Relaxed structures: LiTaO3

In LiTaO3, one Ta atom in 14 was replaced by Sc, V or Ag. All runs used one cell of 70 atoms, in which the atoms and the lattice relaxed.

Sc substituting for Ta in LiTaO3 (R3c), 1 in 14, spin-polarized, relaxed in HSE06:
{"group": "R3", "cell": {"a": 13.593, "c": 13.909}, "sites": [["Li", "3a", 0, 0, 0.5021], ["Li", "3a", 0, 0, 0.9968], ["Li", "9b", 0.048, 0.2387, 0.669], ["Li", "9b", 0.0494, 0.2418, 0.1638], ["Li", "9b", 0.1406, 0.7112, 0.0051], ["Li", "9b", 0.1431, 0.7156, 0.5039], ["O", "9b", 0.0011, 0.6499, 0.7882], ["O", "9b", 0.0273, 0.348, 0.955], ["O", "9b", 0.0366, 0.9011, 0.115], ["O", "9b", 0.0377, 0.5516, 0.9572], ["O", "9b", 0.0393, 0.5814, 0.2881], ["O", "9b", 0.0502, 0.8898, 0.4566], ["O", "9b", 0.0623, 0.9225, 0.789], ["O", "9b", 0.0657, 0.5837, 0.6187], ["O", "9b", 0.1239, 0.3794, 0.456], ["O", "9b", 0.1331, 0.0571, 0.623], ["O", "9b", 0.1336, 0.0326, 0.2956], ["O", "9b", 0.1463, 0.3665, 0.788], ["O", "9b", 0.1567, 0.3991, 0.1254], ["O", "9b", 0.1645, 0.0568, 0.9545], ["Sc", "3a", 0, 0, 0.2026], ["Ta", "3a", 0, 0, 0.7191], ["Ta", "9b", 0.0486, 0.239, 0.3889], ["Ta", "9b", 0.0505, 0.2386, 0.8856], ["Ta", "9b", 0.1415, 0.7132, 0.7192], ["Ta", "9b", 0.1431, 0.7152, 0.2206]]}

Sc substituting for Ta in LiTaO3 (R3c), 1 in 14, spin-polarized, relaxed in PBEsol:
{"group": "R3", "cell": {"a": 13.602, "c": 13.861}, "sites": [["Li", "3a", 0, 0, 0.0036], ["Li", "3a", 0, 0, 0.5044], ["Li", "9b", 0.0466, 0.2377, 0.1674], ["Li", "9b", 0.0479, 0.2391, 0.6686], ["Li", "9b", 0.1422, 0.7138, 0.003], ["Li", "9b", 0.1429, 0.7164, 0.5027], ["O", "9b", 0.0009, 0.6497, 0.7883], ["O", "9b", 0.0244, 0.3457, 0.9548], ["O", "9b", 0.0354, 0.902, 0.1166], ["O", "9b", 0.0374, 0.5527, 0.9583], ["O", "9b", 0.0388, 0.5806, 0.2879], ["O", "9b", 0.0498, 0.8904, 0.4568], ["O", "9b", 0.061, 0.9211, 0.7887], ["O", "9b", 0.0661, 0.5835, 0.619], ["O", "9b", 0.1243, 0.3803, 0.4547], ["O", "9b", 0.1329, 0.0564, 0.6225], ["O", "9b", 0.1384, 0.0301, 0.2931], ["O", "9b", 0.146, 0.3659, 0.7875], ["O", "9b", 0.1561, 0.3975, 0.1259], ["O", "9b", 0.1639, 0.0571, 0.9546], ["Sc", "3a", 0, 0, 0.21], ["Ta", "3a", 0, 0, 0.7179], ["Ta", "9b", 0.0466, 0.2364, 0.3877], ["Ta", "9b", 0.0495, 0.2375, 0.8836], ["Ta", "9b", 0.142, 0.7125, 0.7189], ["Ta", "9b", 0.1425, 0.7152, 0.2204]]}

Sc substituting for Ta in LiTaO3 (R3c), 1 in 14, spin-polarized, relaxed in r2SCAN:
{"group": "R3", "cell": {"a": 13.59, "c": 13.911}, "sites": [["Li", "3a", 0, 0, 0.5038], ["Li", "3a", 0, 0, 0.9992], ["Li", "9b", 0.0476, 0.2391, 0.6693], ["Li", "9b", 0.0486, 0.2405, 0.1662], ["Li", "9b", 0.1409, 0.7121, 0.0048], ["Li", "9b", 0.1432, 0.7161, 0.5038], ["O", "9b", 0.0008, 0.6503, 0.788], ["O", "9b", 0.0259, 0.3473, 0.9546], ["O", "9b", 0.0368, 0.9016, 0.1153], ["O", "9b", 0.0379, 0.5526, 0.9573], ["O", "9b", 0.0394, 0.5804, 0.2877], ["O", "9b", 0.0496, 0.8907, 0.456], ["O", "9b", 0.0612, 0.9211, 0.7887], ["O", "9b", 0.065, 0.5835, 0.6186], ["O", "9b", 0.1247, 0.3801, 0.4553], ["O", "9b", 0.1331, 0.0563, 0.6225], ["O", "9b", 0.1364, 0.0324, 0.2943], ["O", "9b", 0.146, 0.3668, 0.7876], ["O", "9b", 0.1561, 0.3979, 0.1254], ["O", "9b", 0.1635, 0.0566, 0.9543], ["Sc", "3a", 0, 0, 0.2047], ["Ta", "3a", 0, 0, 0.719], ["Ta", "9b", 0.0479, 0.2383, 0.389], ["Ta", "9b", 0.0504, 0.2381, 0.8853], ["Ta", "9b", 0.1416, 0.7131, 0.7193], ["Ta", "9b", 0.1429, 0.7152, 0.2208]]}

Sc substituting for Ta in LiTaO3 (R3c), 1 in 14, spin-polarized, relaxed in r2SCAN+D3(BJ):
{"group": "R3", "cell": {"a": 13.53, "c": 13.865}, "sites": [["Li", "3a", 0, 0, 0.0004], ["Li", "3a", 0, 0, 0.4956], ["Li", "9b", 0.0455, 0.8075, 0.6612], ["Li", "9b", 0.0495, 0.8098, 0.1628], ["Li", "9b", 0.1414, 0.4263, 0.4994], ["Li", "9b", 0.1417, 0.4275, 0.9975], ["O", "9b", 0.0109, 0.3199, 0.7122], ["O", "9b", 0.0161, 0.6825, 0.5455], ["O", "9b", 0.0334, 0.1373, 0.7061], ["O", "9b", 0.0341, 0.4789, 0.5456], ["O", "9b", 0.0474, 0.4592, 0.8781], ["O", "9b", 0.0557, 0.1333, 0.3775], ["O", "9b", 0.0566, 0.1624, 0.0458], ["O", "9b", 0.0636, 0.489, 0.2081], ["O", "9b", 0.1265, 0.7539, 0.0457], ["O", "9b", 0.1357, 0.0977, 0.8848], ["O", "9b", 0.1407, 0.0801, 0.2113], ["O", "9b", 0.1474, 0.7502, 0.7146], ["O", "9b", 0.1519, 0.7798, 0.3762], ["O", "9b", 0.158, 0.1089, 0.5441], ["Sc", "3a", 0, 0, 0.7952], ["Ta", "3a", 0, 0, 0.2811], ["Ta", "9b", 0.0464, 0.8085, 0.9474], ["Ta", "9b", 0.0484, 0.8093, 0.446], ["Ta", "9b", 0.143, 0.4284, 0.2779], ["Ta", "9b", 0.1456, 0.4286, 0.7815]]}

V substituting for Ta in LiTaO3 (R3c), 1 in 14, relaxed in HSE06:
{"group": "R3", "cell": {"a": 13.567, "c": 13.763}, "sites": [["Li", "3a", 0, 0, 0.0176], ["Li", "3a", 0, 0, 0.4986], ["Li", "9b", 0.0482, 0.2338, 0.1675], ["Li", "9b", 0.05, 0.2393, 0.6672], ["Li", "9b", 0.1408, 0.7117, 0.0028], ["Li", "9b", 0.1418, 0.7138, 0.5042], ["O", "9b", 0.0026, 0.6516, 0.7885], ["O", "9b", 0.0226, 0.3458, 0.9542], ["O", "9b", 0.0266, 0.902, 0.1237], ["O", "9b", 0.0386, 0.5815, 0.288], ["O", "9b", 0.0388, 0.5514, 0.9534], ["O", "9b", 0.0493, 0.8893, 0.4532], ["O", "9b", 0.0635, 0.9231, 0.7883], ["O", "9b", 0.067, 0.5819, 0.6222], ["O", "9b", 0.1234, 0.0263, 0.2854], ["O", "9b", 0.126, 0.3774, 0.4561], ["O", "9b", 0.1333, 0.0564, 0.6214], ["O", "9b", 0.1439, 0.365, 0.7882], ["O", "9b", 0.1592, 0.4001, 0.1188], ["O", "9b", 0.1633, 0.0574, 0.9556], ["Ta", "3a", 0, 0, 0.7178], ["Ta", "9b", 0.0492, 0.2377, 0.8861], ["Ta", "9b", 0.0494, 0.2409, 0.3863], ["Ta", "9b", 0.142, 0.7131, 0.2188], ["Ta", "9b", 0.1455, 0.7133, 0.7219], ["V", "3a", 0, 0, 0.2293]]}

V substituting for Ta in LiTaO3 (R3c), 1 in 14, relaxed in PBEsol:
{"group": "R3", "cell": {"a": 13.566, "c": 13.742}, "sites": [["Li", "3a", 0, 0, 0.501], ["Li", "3a", 0, 0, 0.9836], ["Li", "9b", 0.0455, 0.8082, 0.6643], ["Li", "9b", 0.0472, 0.8087, 0.1627], ["Li", "9b", 0.1434, 0.4273, 0.9992], ["Li", "9b", 0.1475, 0.4326, 0.4989], ["O", "9b", 0.0096, 0.3213, 0.7124], ["O", "9b", 0.017, 0.6813, 0.5447], ["O", "9b", 0.0263, 0.1246, 0.7138], ["O", "9b", 0.0319, 0.4768, 0.5451], ["O", "9b", 0.0445, 0.4599, 0.8773], ["O", "9b", 0.056, 0.1333, 0.3786], ["O", "9b", 0.0574, 0.1623, 0.0444], ["O", "9b", 0.0659, 0.4923, 0.2143], ["O", "9b", 0.1241, 0.0977, 0.8753], ["O", "9b", 0.1242, 0.7526, 0.045], ["O", "9b", 0.1407, 0.0775, 0.2117], ["O", "9b", 0.1516, 0.7516, 0.7107], ["O", "9b", 0.154, 0.7813, 0.3799], ["O", "9b", 0.1594, 0.1105, 0.5466], ["Ta", "3a", 0, 0, 0.2827], ["Ta", "9b", 0.0463, 0.8085, 0.4481], ["Ta", "9b", 0.0467, 0.8121, 0.9451], ["Ta", "9b", 0.142, 0.4263, 0.281], ["Ta", "9b", 0.1446, 0.4291, 0.7811], ["V", "3a", 0, 0, 0.772]]}

V substituting for Ta in LiTaO3 (R3c), 1 in 14, relaxed in r2SCAN:
{"group": "R3", "cell": {"a": 13.559, "c": 13.776}, "sites": [["Li", "3a", 0, 0, 0.0165], ["Li", "3a", 0, 0, 0.4995], ["Li", "9b", 0.0482, 0.2342, 0.1683], ["Li", "9b", 0.0495, 0.2393, 0.6679], ["Li", "9b", 0.1415, 0.7121, 0.0028], ["Li", "9b", 0.142, 0.7138, 0.5044], ["O", "9b", 0.0022, 0.6522, 0.7883], ["O", "9b", 0.0213, 0.3453, 0.9541], ["O", "9b", 0.0275, 0.9025, 0.1238], ["O", "9b", 0.0386, 0.5806, 0.2879], ["O", "9b", 0.0395, 0.5524, 0.9532], ["O", "9b", 0.0489, 0.8898, 0.4531], ["O", "9b", 0.0629, 0.9221, 0.7881], ["O", "9b", 0.0661, 0.5816, 0.6221], ["O", "9b", 0.125, 0.0273, 0.2856], ["O", "9b", 0.127, 0.3779, 0.4558], ["O", "9b", 0.1335, 0.0558, 0.6212], ["O", "9b", 0.1435, 0.3656, 0.7881], ["O", "9b", 0.1585, 0.3989, 0.1188], ["O", "9b", 0.162, 0.0571, 0.9554], ["Ta", "3a", 0, 0, 0.7179], ["Ta", "9b", 0.049, 0.2377, 0.8862], ["Ta", "9b", 0.0492, 0.2406, 0.3863], ["Ta", "9b", 0.1419, 0.7131, 0.219], ["Ta", "9b", 0.1454, 0.7134, 0.722], ["V", "3a", 0, 0, 0.2284]]}

V substituting for Ta in LiTaO3 (R3c), 1 in 14, relaxed in r2SCAN+D3(BJ):
{"group": "R3", "cell": {"a": 13.495, "c": 13.733}, "sites": [["Li", "3a", 0, 0, 0.0163], ["Li", "3a", 0, 0, 0.5001], ["Li", "9b", 0.0482, 0.2344, 0.1687], ["Li", "9b", 0.0494, 0.2394, 0.6684], ["Li", "9b", 0.1418, 0.7123, 0.003], ["Li", "9b", 0.142, 0.7137, 0.5047], ["O", "9b", 0.0017, 0.6528, 0.7882], ["O", "9b", 0.0202, 0.3451, 0.9539], ["O", "9b", 0.0284, 0.9031, 0.124], ["O", "9b", 0.0386, 0.5797, 0.2879], ["O", "9b", 0.0404, 0.5535, 0.9532], ["O", "9b", 0.0483, 0.8904, 0.4531], ["O", "9b", 0.0623, 0.921, 0.788], ["O", "9b", 0.0651, 0.5814, 0.6221], ["O", "9b", 0.1257, 0.0281, 0.2856], ["O", "9b", 0.128, 0.3785, 0.4556], ["O", "9b", 0.1336, 0.0549, 0.6211], ["O", "9b", 0.143, 0.3661, 0.7879], ["O", "9b", 0.158, 0.3977, 0.1187], ["O", "9b", 0.1607, 0.0569, 0.9553], ["Ta", "3a", 0, 0, 0.7178], ["Ta", "9b", 0.0489, 0.2376, 0.8861], ["Ta", "9b", 0.0492, 0.2404, 0.3862], ["Ta", "9b", 0.1419, 0.7131, 0.2189], ["Ta", "9b", 0.1454, 0.7133, 0.7219], ["V", "3a", 0, 0, 0.228]]}

Ag substituting for Ta in LiTaO3 (R3c), 1 in 14, relaxed in HSE06:
{"group": "R3", "cell": {"a": 13.582, "c": 13.755}, "sites": [["Ag", "3a", 0, 0, 0.2122], ["Li", "3a", 0, 0, 0.0053], ["Li", "3a", 0, 0, 0.5], ["Li", "9b", 0.0444, 0.2336, 0.1716], ["Li", "9b", 0.0465, 0.2379, 0.6689], ["Li", "9b", 0.1435, 0.7149, 0.5017], ["Li", "9b", 0.1436, 0.7131, 0.9983], ["O", "9b", 0.0026, 0.6521, 0.7895], ["O", "9b", 0.0209, 0.3444, 0.9551], ["O", "9b", 0.0329, 0.9036, 0.1218], ["O", "9b", 0.0377, 0.5812, 0.2894], ["O", "9b", 0.0381, 0.5524, 0.956], ["O", "9b", 0.0501, 0.8898, 0.4564], ["O", "9b", 0.0635, 0.9231, 0.7887], ["O", "9b", 0.0678, 0.5809, 0.6232], ["O", "9b", 0.1239, 0.3769, 0.4553], ["O", "9b", 0.1334, 0.0573, 0.6224], ["O", "9b", 0.136, 0.0316, 0.2874], ["O", "9b", 0.1457, 0.3657, 0.7886], ["O", "9b", 0.1589, 0.399, 0.1218], ["O", "9b", 0.1629, 0.0582, 0.9551], ["Ta", "3a", 0, 0, 0.7191], ["Ta", "9b", 0.0469, 0.2376, 0.8861], ["Ta", "9b", 0.0475, 0.2359, 0.3855], ["Ta", "9b", 0.1423, 0.7151, 0.7193], ["Ta", "9b", 0.1433, 0.7152, 0.219]]}

Ag substituting for Ta in LiTaO3 (R3c), 1 in 14, relaxed in PBEsol:
{"group": "R3", "cell": {"a": 13.591, "c": 13.744}, "sites": [["Ag", "3a", 0, 0, 0.7878], ["Li", "3a", 0, 0, 0.4991], ["Li", "3a", 0, 0, 0.995], ["Li", "9b", 0.0467, 0.8097, 0.6675], ["Li", "9b", 0.0487, 0.8104, 0.1654], ["Li", "9b", 0.1416, 0.4289, 0.9978], ["Li", "9b", 0.1433, 0.432, 0.4953], ["O", "9b", 0.0094, 0.3226, 0.7114], ["O", "9b", 0.0165, 0.6812, 0.5439], ["O", "9b", 0.0321, 0.1377, 0.7116], ["O", "9b", 0.033, 0.4792, 0.5443], ["O", "9b", 0.0441, 0.4573, 0.8783], ["O", "9b", 0.0569, 0.1332, 0.3776], ["O", "9b", 0.0584, 0.1625, 0.0452], ["O", "9b", 0.0646, 0.4917, 0.2111], ["O", "9b", 0.1237, 0.7528, 0.0439], ["O", "9b", 0.1302, 0.0959, 0.879], ["O", "9b", 0.1408, 0.0775, 0.2114], ["O", "9b", 0.1519, 0.7804, 0.3768], ["O", "9b", 0.1536, 0.7526, 0.7097], ["O", "9b", 0.16, 0.1101, 0.5433], ["Ta", "3a", 0, 0, 0.2813], ["Ta", "9b", 0.0483, 0.8089, 0.9478], ["Ta", "9b", 0.0485, 0.8098, 0.4479], ["Ta", "9b", 0.1422, 0.4293, 0.7812], ["Ta", "9b", 0.1452, 0.4317, 0.282]]}

Ag substituting for Ta in LiTaO3 (R3c), 1 in 14, relaxed in r2SCAN:
{"group": "R3", "cell": {"a": 13.583, "c": 13.778}, "sites": [["Ag", "3a", 0, 0, 0.7878], ["Li", "3a", 0, 0, 0.4987], ["Li", "3a", 0, 0, 0.9944], ["Li", "9b", 0.0466, 0.8097, 0.6672], ["Li", "9b", 0.0485, 0.8103, 0.1647], ["Li", "9b", 0.1417, 0.4289, 0.9973], ["Li", "9b", 0.1437, 0.4325, 0.4946], ["O", "9b", 0.0092, 0.3229, 0.7117], ["O", "9b", 0.0162, 0.6809, 0.5443], ["O", "9b", 0.0326, 0.1382, 0.7121], ["O", "9b", 0.0331, 0.479, 0.5448], ["O", "9b", 0.0443, 0.4579, 0.8785], ["O", "9b", 0.0567, 0.1334, 0.3779], ["O", "9b", 0.0581, 0.162, 0.0454], ["O", "9b", 0.0644, 0.4913, 0.2114], ["O", "9b", 0.1242, 0.7529, 0.0443], ["O", "9b", 0.1307, 0.096, 0.8795], ["O", "9b", 0.1408, 0.0779, 0.2116], ["O", "9b", 0.1519, 0.7801, 0.3773], ["O", "9b", 0.1529, 0.7526, 0.7104], ["O", "9b", 0.1594, 0.1097, 0.5438], ["Ta", "3a", 0, 0, 0.2807], ["Ta", "9b", 0.0485, 0.8088, 0.9474], ["Ta", "9b", 0.0486, 0.81, 0.4474], ["Ta", "9b", 0.1425, 0.4293, 0.7805], ["Ta", "9b", 0.1451, 0.4313, 0.2812]]}

Ag substituting for Ta in LiTaO3 (R3c), 1 in 14, relaxed in r2SCAN+D3(BJ):
{"group": "R3", "cell": {"a": 13.519, "c": 13.737}, "sites": [["Ag", "3a", 0, 0, 0.2123], ["Li", "3a", 0, 0, 0.0058], ["Li", "3a", 0, 0, 0.5019], ["Li", "9b", 0.0447, 0.2345, 0.1724], ["Li", "9b", 0.0462, 0.2378, 0.6698], ["Li", "9b", 0.1429, 0.7133, 0.0003], ["Li", "9b", 0.1437, 0.7151, 0.5023], ["O", "9b", 0.0014, 0.653, 0.7889], ["O", "9b", 0.0187, 0.3437, 0.9549], ["O", "9b", 0.0355, 0.9045, 0.1206], ["O", "9b", 0.0381, 0.5795, 0.2889], ["O", "9b", 0.0393, 0.5543, 0.9559], ["O", "9b", 0.0491, 0.8908, 0.456], ["O", "9b", 0.0623, 0.921, 0.7883], ["O", "9b", 0.0661, 0.5806, 0.6229], ["O", "9b", 0.1257, 0.3781, 0.4547], ["O", "9b", 0.1336, 0.0558, 0.622], ["O", "9b", 0.1389, 0.0334, 0.2877], ["O", "9b", 0.145, 0.367, 0.7884], ["O", "9b", 0.1574, 0.3965, 0.1218], ["O", "9b", 0.1609, 0.0579, 0.9545], ["Ta", "3a", 0, 0, 0.7192], ["Ta", "9b", 0.0465, 0.2374, 0.886], ["Ta", "9b", 0.0471, 0.2353, 0.3854], ["Ta", "9b", 0.1422, 0.7152, 0.7192], ["Ta", "9b", 0.1432, 0.7152, 0.2191]]}
